Relaxed structures: W2Mo5CrN8

The amount of P in W2Mo5CrN8 was varied, by putting it in place of one N atom (site 2 of 8) in cells of 64 and 16 atoms. In each cell the atoms and the lattice relaxed.

W2Mo5CrN8 (P3m1), relaxed in rMS-RPBEl (VASP):
{"group": "P3m1", "cell": {"a": 2.83, "c": 22.681}, "sites": [["Cr", "1a", 0, 0, 0.3753], ["Mo", "1a", 0, 0, 0.1302], ["Mo", "1a", 0, 0, 0.2569], ["Mo", "1a", 0, 0, 0.4938], ["Mo", "1a", 0, 0, 0.6204], ["Mo", "1a", 0, 0, 0.7461], ["N", "1b", "1/3", "2/3", 0.0675], ["N", "1b", "1/3", "2/3", 0.1904], ["N", "1b", "1/3", "2/3", 0.5602], ["N", "1b", "1/3", "2/3", 0.682], ["N", "1c", "2/3", "1/3", 0.32], ["N", "1c", "2/3", "1/3", 0.4307], ["N", "1c", "2/3", "1/3", 0.8142], ["N", "1c", "2/3", "1/3", 0.9351], ["W", "1a", 0, 0, 0.0032], ["W", "1a", 0, 0, 0.8741]]}

P substituting for N (site 2 of 8) in W2Mo5CrN8 (P3m1), 3.12% P, relaxed in r2SCAN (our DFT code):
{"group": "P3m1", "cell": {"a": 5.681, "c": 22.732}, "sites": [["Cr", "1c", "2/3", "1/3", 0.3747], ["Cr", "3d", 0.1806, 0.3612, 0.3792], ["Mo", "1c", "2/3", "1/3", 0.1283], ["Mo", "1c", "2/3", "1/3", 0.2552], ["Mo", "1c", "2/3", "1/3", 0.4956], ["Mo", "1c", "2/3", "1/3", 0.6213], ["Mo", "1c", "2/3", "1/3", 0.7465], ["Mo", "3d", 0.1661, 0.3321, 0.1279], ["Mo", "3d", 0.1667, 0.3333, 0.6217], ["Mo", "3d", 0.1667, 0.3334, 0.7465], ["Mo", "3d", 0.1702, 0.3405, 0.4954], ["Mo", "3d", 0.1765, 0.3531, 0.2536], ["N", "1a", 0, 0, 0.4371], ["N", "1a", 0, 0, 0.8147], ["N", "1a", 0, 0, 0.934], ["N", "1b", "1/3", "2/3", 0.0661], ["N", "1b", "1/3", "2/3", 0.1852], ["N", "1b", "1/3", "2/3", 0.563], ["N", "1b", "1/3", "2/3", 0.6827], ["N", "3d", 0.0001, 0.5, 0.8147], ["N", "3d", 0.0038, 0.5019, 0.3198], ["N", "3d", 0.3324, 0.1662, 0.5618], ["N", "3d", 0.3337, 0.1668, 0.0659], ["N", "3d", 0.3337, 0.1669, 0.6826], ["N", "3d", 0.3344, 0.1672, 0.1884], ["N", "3d", 0.5, 0, 0.9339], ["N", "3d", 0.5019, 0.0038, 0.4323], ["P", "1a", 0, 0, 0.3225], ["W", "1c", "2/3", "1/3", 0.0019], ["W", "1c", "2/3", "1/3", 0.8737], ["W", "3d", 0.1667, 0.3334, 0.8737], ["W", "3d", 0.1671, 0.3342, 0.0018]]}

P substituting for N (site 2 of 8) in W2Mo5CrN8 (P3m1), 3.12% P, relaxed in PBEsol (our DFT code):
{"group": "P3m1", "cell": {"a": 5.655, "c": 22.558}, "sites": [["Cr", "1c", "2/3", "1/3", 0.375], ["Cr", "3d", 0.1808, 0.3616, 0.3792], ["Mo", "1c", "2/3", "1/3", 0.1284], ["Mo", "1c", "2/3", "1/3", 0.2553], ["Mo", "1c", "2/3", "1/3", 0.4957], ["Mo", "1c", "2/3", "1/3", 0.6215], ["Mo", "1c", "2/3", "1/3", 0.7466], ["Mo", "3d", 0.1661, 0.3321, 0.1278], ["Mo", "3d", 0.1666, 0.3333, 0.7466], ["Mo", "3d", 0.1668, 0.3335, 0.6218], ["Mo", "3d", 0.1675, 0.335, 0.4958], ["Mo", "3d", 0.1756, 0.3511, 0.2532], ["N", "1a", 0, 0, 0.4357], ["N", "1a", 0, 0, 0.8139], ["N", "1a", 0, 0, 0.9345], ["N", "1b", "1/3", "2/3", 0.0656], ["N", "1b", "1/3", "2/3", 0.1855], ["N", "1b", "1/3", "2/3", 0.5623], ["N", "1b", "1/3", "2/3", 0.6832], ["N", "3d", 0.0001, 0.5, 0.8139], ["N", "3d", 0.0035, 0.5017, 0.3195], ["N", "3d", 0.3327, 0.1663, 0.5616], ["N", "3d", 0.3336, 0.1668, 0.6831], ["N", "3d", 0.3336, 0.1668, 0.0656], ["N", "3d", 0.3345, 0.1672, 0.1889], ["N", "3d", 0.5, 0, 0.9344], ["N", "3d", 0.5019, 0.0038, 0.4331], ["P", "1a", 0, 0, 0.3227], ["W", "1c", "2/3", "1/3", 0.0018], ["W", "1c", "2/3", "1/3", 0.8736], ["W", "3d", 0.1667, 0.3334, 0.8736], ["W", "3d", 0.167, 0.3339, 0.0016]]}

P substituting for N (site 2 of 8) in W2Mo5CrN8 (P3m1), 3.12% P, relaxed in r2SCAN+rVV10 (our DFT code):
{"group": "P3m1", "cell": {"a": 5.669, "c": 22.697}, "sites": [["Cr", "1c", "2/3", "1/3", 0.3749], ["Cr", "3d", 0.1805, 0.3609, 0.3792], ["Mo", "1c", "2/3", "1/3", 0.1284], ["Mo", "1c", "2/3", "1/3", 0.2553], ["Mo", "1c", "2/3", "1/3", 0.4956], ["Mo", "1c", "2/3", "1/3", 0.6214], ["Mo", "1c", "2/3", "1/3", 0.7465], ["Mo", "3d", 0.166, 0.3321, 0.1279], ["Mo", "3d", 0.1667, 0.3334, 0.7465], ["Mo", "3d", 0.1667, 0.3334, 0.6217], ["Mo", "3d", 0.1694, 0.3388, 0.4955], ["Mo", "3d", 0.1763, 0.3526, 0.2535], ["N", "1a", 0, 0, 0.4366], ["N", "1a", 0, 0, 0.8146], ["N", "1a", 0, 0, 0.9341], ["N", "1b", "1/3", "2/3", 0.0661], ["N", "1b", "1/3", "2/3", 0.1852], ["N", "1b", "1/3", "2/3", 0.5628], ["N", "1b", "1/3", "2/3", 0.6828], ["N", "3d", 0, 0.5, 0.934], ["N", "3d", 0, 0.5, 0.8146], ["N", "3d", 0.0037, 0.5019, 0.3198], ["N", "3d", 0.3323, 0.1662, 0.5617], ["N", "3d", 0.3337, 0.1668, 0.0659], ["N", "3d", 0.3337, 0.1669, 0.6827], ["N", "3d", 0.3343, 0.1671, 0.1885], ["N", "3d", 0.5021, 0.0041, 0.4324], ["P", "1a", 0, 0, 0.3225], ["W", "1c", "2/3", "1/3", 0.0019], ["W", "1c", "2/3", "1/3", 0.8737], ["W", "3d", 0.1667, 0.3334, 0.8737], ["W", "3d", 0.1671, 0.3341, 0.0017]]}

P substituting for N (site 2 of 8) in W2Mo5CrN8 (P3m1), 3.12% P, relaxed in HSE06 (our DFT code):
{"group": "P3m1", "cell": {"a": 5.642, "c": 22.565}, "sites": [["Cr", "1c", "2/3", "1/3", 0.3744], ["Cr", "3d", 0.1806, 0.3611, 0.3795], ["Mo", "1c", "2/3", "1/3", 0.1287], ["Mo", "1c", "2/3", "1/3", 0.2557], ["Mo", "1c", "2/3", "1/3", 0.4953], ["Mo", "1c", "2/3", "1/3", 0.6212], ["Mo", "1c", "2/3", "1/3", 0.7462], ["Mo", "3d", 0.1662, 0.3324, 0.1283], ["Mo", "3d", 0.1667, 0.3334, 0.7462], ["Mo", "3d", 0.1668, 0.3335, 0.6214], ["Mo", "3d", 0.1693, 0.3386, 0.4952], ["Mo", "3d", 0.1761, 0.3521, 0.2535], ["N", "1a", 0, 0, 0.4345], ["N", "1a", 0, 0, 0.8144], ["N", "1a", 0, 0, 0.9339], ["N", "1b", "1/3", "2/3", 0.0672], ["N", "1b", "1/3", "2/3", 0.1861], ["N", "1b", "1/3", "2/3", 0.5625], ["N", "1b", "1/3", "2/3", 0.6821], ["N", "3d", 0, 0.5, 0.8144], ["N", "3d", 0.0001, 0.5, 0.9337], ["N", "3d", 0.0041, 0.502, 0.3203], ["N", "3d", 0.3324, 0.1662, 0.5619], ["N", "3d", 0.3336, 0.1668, 0.0666], ["N", "3d", 0.3337, 0.1668, 0.6821], ["N", "3d", 0.3343, 0.1672, 0.1885], ["N", "3d", 0.5022, 0.0044, 0.4323], ["P", "1a", 0, 0, 0.3232], ["W", "1c", "2/3", "1/3", 0.0022], ["W", "1c", "2/3", "1/3", 0.8736], ["W", "3d", 0.1667, 0.3334, 0.8736], ["W", "3d", 0.167, 0.3341, 0.002]]}

P substituting for N (site 2 of 8) in W2Mo5CrN8 (P3m1), 12.5% P, relaxed in r2SCAN (our DFT code):
16
Lattice="2.8556 0 0 -1.4278 2.473 0 0 0 23.2381" pbc="T T T"
N 0 1.649 1.386
Mo 0 0 2.789
N 0 1.649 4.147
Mo 0 0 5.625
P 1.428 0.824 7.462
Cr 0 0 9.052
N 1.428 0.824 10.3
Mo 0 0 11.692
N 0 1.649 13.203
Mo 0 0 14.549
N 0 1.649 15.937
Mo 0 0 17.379
N 1.428 0.824 18.931
W 0 0 20.267
N 1.428 0.824 21.631
W 0 0 23.171

P substituting for N (site 2 of 8) in W2Mo5CrN8 (P3m1), 12.5% P, relaxed in PBEsol (our DFT code):
16
Lattice="2.8409 0 0 -1.4205 2.4603 0 0 0 23.1011" pbc="T T T"
N 0 1.64 1.363
Mo 0 0 2.761
N 0 1.64 4.119
Mo 0 0 5.57
P 1.42 0.82 7.417
Cr 0 0 9.018
N 1.42 0.82 10.252
Mo 0 0 11.64
N 0 1.64 13.126
Mo 0 0 14.473
N 0 1.64 15.855
Mo 0 0 17.282
N 1.42 0.82 18.802
W 0 0 20.143
N 1.42 0.82 21.513
W 0 0 23.025

P substituting for N (site 2 of 8) in W2Mo5CrN8 (P3m1), 12.5% P, relaxed in rMS-RPBEl (VASP):
16
Lattice="2.8578 0 0 -1.4289 2.4749 0 0 0 23.2949" pbc="T T T"
N 0 1.65 1.382
Mo 0 0 2.791
N 0 1.65 4.156
Mo 0 0 5.629
P 1.429 0.825 7.475
Cr 0 0 9.081
N 1.429 0.825 10.336
Mo 0 0 11.725
N 0 1.65 13.238
Mo 0 0 14.589
N 0 1.65 15.982
Mo 0 0 17.424
N 1.429 0.825 18.967
W 0 0 20.315
N 1.429 0.825 21.691
W 0 0 23.225

P substituting for N (site 2 of 8) in W2Mo5CrN8 (P3m1), 12.5% P, relaxed in r2SCAN+rVV10 (our DFT code):
16
Lattice="2.8493 0 0 -1.4247 2.4676 0 0 0 23.2105" pbc="T T T"
N 0 1.645 1.384
Mo 0 0 2.783
N 0 1.645 4.142
Mo 0 0 5.615
P 1.425 0.823 7.454
Cr 0 0 9.045
N 1.425 0.823 10.288
Mo 0 0 11.681
N 0 1.645 13.186
Mo 0 0 14.534
N 0 1.645 15.919
Mo 0 0 17.361
N 1.425 0.823 18.906
W 0 0 20.243
N 1.425 0.823 21.607
W 0 0 23.141

P substituting for N (site 2 of 8) in W2Mo5CrN8 (P3m1), 12.5% P, relaxed in HSE06 (our DFT code):
16
Lattice="2.8388 0 0 -1.4194 2.4585 0 0 0 23.0383" pbc="T T T"
N 0 1.639 1.393
Mo 0 0 2.778
N 0 1.639 4.118
Mo 0 0 5.593
P 1.419 0.819 7.397
Cr 0 0 8.961
N 1.419 0.819 10.2
Mo 0 0 11.578
N 0 1.639 13.091
Mo 0 0 14.42
N 0 1.639 15.787
Mo 0 0 17.226
N 1.419 0.819 18.765
W 0 0 20.092
N 1.419 0.819 21.447
W 0 0 22.981
